Relaxed structures: NbCu2Zn3

In NbCu2Zn3, one Zn atom in 12 (14-fold site) was replaced by Li, Cd or Sn. All runs used one cell of 24 atoms, in which the atoms and the lattice relaxed.

NbCu2Zn3 (P4/mmm), relaxed in PBEsol:
{"group": "P4/mmm", "cell": {"a": 2.825, "c": 10.048}, "sites": [["Cu", "2g", 0, 0, 0.3457], ["Nb", "1a", 0, 0, 0], ["Zn", "1d", 0.5, 0.5, 0.5], ["Zn", "2h", 0.5, 0.5, 0.1939]]}

NbCu2Zn3 (P4/mmm), relaxed in HSE06:
{"group": "P4/mmm", "cell": {"a": 2.865, "c": 10.215}, "sites": [["Cu", "2g", 0, 0, 0.3444], ["Nb", "1a", 0, 0, 0], ["Zn", "1d", 0.5, 0.5, 0.5], ["Zn", "2h", 0.5, 0.5, 0.1921]]}

Li substituting for Zn (14-fold site) in NbCu2Zn3 (P4/mmm), 1 in 12, relaxed in r2SCAN:
{"group": "I4/mmm", "cell": {"a": 5.705, "c": 19.946}, "sites": [["Cu", "16m", 0.2494, 0.2494, 0.0764], ["Li", "2b", 0, 0, 0.5], ["Nb", "8f", 0.25, 0.25, 0.25], ["Zn", "2a", 0, 0, 0], ["Zn", "4c", 0, 0.5, 0], ["Zn", "4e", 0, 0, 0.1524], ["Zn", "4e", 0, 0, 0.3492], ["Zn", "8g", 0, 0.5, 0.1515]]}

Li substituting for Zn (14-fold site) in NbCu2Zn3 (P4/mmm), 1 in 12, relaxed in PBEsol:
{"group": "I4/mmm", "cell": {"a": 5.661, "c": 19.94}, "sites": [["Cu", "16m", 0.2496, 0.2496, 0.0767], ["Li", "2b", 0, 0, 0.5], ["Nb", "8f", 0.25, 0.25, 0.25], ["Zn", "2a", 0, 0, 0], ["Zn", "4c", 0, 0.5, 0], ["Zn", "4e", 0, 0, 0.1531], ["Zn", "4e", 0, 0, 0.3484], ["Zn", "8g", 0, 0.5, 0.1523]]}

Li substituting for Zn (14-fold site) in NbCu2Zn3 (P4/mmm), 1 in 12, relaxed in HSE06:
{"group": "I4/mmm", "cell": {"a": 5.713, "c": 20.526}, "sites": [["Cu", "16m", 0.2493, 0.2493, 0.0776], ["Li", "2b", 0, 0, 0.5], ["Nb", "8f", 0.25, 0.25, 0.25], ["Zn", "2a", 0, 0, 0], ["Zn", "4c", 0, 0.5, 0], ["Zn", "4e", 0, 0, 0.1547], ["Zn", "4e", 0, 0, 0.3469], ["Zn", "8g", 0, 0.5, 0.1537]]}

Cd substituting for Zn (14-fold site) in NbCu2Zn3 (P4/mmm), 1 in 12, relaxed in r2SCAN:
{"group": "I4/mmm", "cell": {"a": 5.736, "c": 20.199}, "sites": [["Cd", "2b", 0, 0, 0.5], ["Cu", "16m", 0.2408, 0.2408, 0.0803], ["Nb", "8f", 0.25, 0.25, 0.25], ["Zn", "2a", 0, 0, 0], ["Zn", "4c", 0, 0.5, 0], ["Zn", "4e", 0, 0, 0.1559], ["Zn", "4e", 0, 0, 0.3478], ["Zn", "8g", 0, 0.5, 0.1536]]}

Cd substituting for Zn (14-fold site) in NbCu2Zn3 (P4/mmm), 1 in 12, relaxed in PBEsol:
{"group": "I4/mmm", "cell": {"a": 5.675, "c": 20.3}, "sites": [["Cd", "2b", 0, 0, 0.5], ["Cu", "16m", 0.2411, 0.2411, 0.0805], ["Nb", "8f", 0.25, 0.25, 0.25], ["Zn", "2a", 0, 0, 0], ["Zn", "4c", 0, 0.5, 0], ["Zn", "4e", 0, 0, 0.1566], ["Zn", "4e", 0, 0, 0.347], ["Zn", "8g", 0, 0.5, 0.1545]]}

Cd substituting for Zn (14-fold site) in NbCu2Zn3 (P4/mmm), 1 in 12, relaxed in HSE06:
{"group": "I4/mmm", "cell": {"a": 5.756, "c": 20.638}, "sites": [["Cd", "2b", 0, 0, 0.5], ["Cu", "16m", 0.2417, 0.2417, 0.0811], ["Nb", "8f", 0.25, 0.25, 0.25], ["Zn", "2a", 0, 0, 0], ["Zn", "4c", 0, 0.5, 0], ["Zn", "4e", 0, 0, 0.1573], ["Zn", "4e", 0, 0, 0.3458], ["Zn", "8g", 0, 0.5, 0.1555]]}

Sn substituting for Zn (14-fold site) in NbCu2Zn3 (P4/mmm), 1 in 12, relaxed in r2SCAN:
{"group": "I4/mmm", "cell": {"a": 5.814, "c": 19.782}, "sites": [["Cu", "16m", 0.2398, 0.2398, 0.08], ["Nb", "8f", 0.25, 0.25, 0.25], ["Sn", "2b", 0, 0, 0.5], ["Zn", "2a", 0, 0, 0], ["Zn", "4c", 0, 0.5, 0], ["Zn", "4e", 0, 0, 0.1554], ["Zn", "4e", 0, 0, 0.3471], ["Zn", "8g", 0, 0.5, 0.153]]}

Sn substituting for Zn (14-fold site) in NbCu2Zn3 (P4/mmm), 1 in 12, relaxed in PBEsol:
{"group": "I4/mmm", "cell": {"a": 5.746, "c": 19.935}, "sites": [["Cu", "16m", 0.2398, 0.2398, 0.0804], ["Nb", "8f", 0.25, 0.25, 0.25], ["Sn", "2b", 0, 0, 0.5], ["Zn", "2a", 0, 0, 0], ["Zn", "4c", 0, 0.5, 0], ["Zn", "4e", 0, 0, 0.1564], ["Zn", "4e", 0, 0, 0.3463], ["Zn", "8g", 0, 0.5, 0.154]]}

Sn substituting for Zn (14-fold site) in NbCu2Zn3 (P4/mmm), 1 in 12, relaxed in HSE06:
{"group": "I4/mmm", "cell": {"a": 5.842, "c": 20.122}, "sites": [["Cu", "16m", 0.2408, 0.2408, 0.0804], ["Nb", "8f", 0.25, 0.25, 0.25], ["Sn", "2b", 0, 0, 0.5], ["Zn", "2a", 0, 0, 0], ["Zn", "4c", 0, 0.5, 0], ["Zn", "4e", 0, 0, 0.1564], ["Zn", "4e", 0, 0, 0.3452], ["Zn", "8g", 0, 0.5, 0.1546]]}
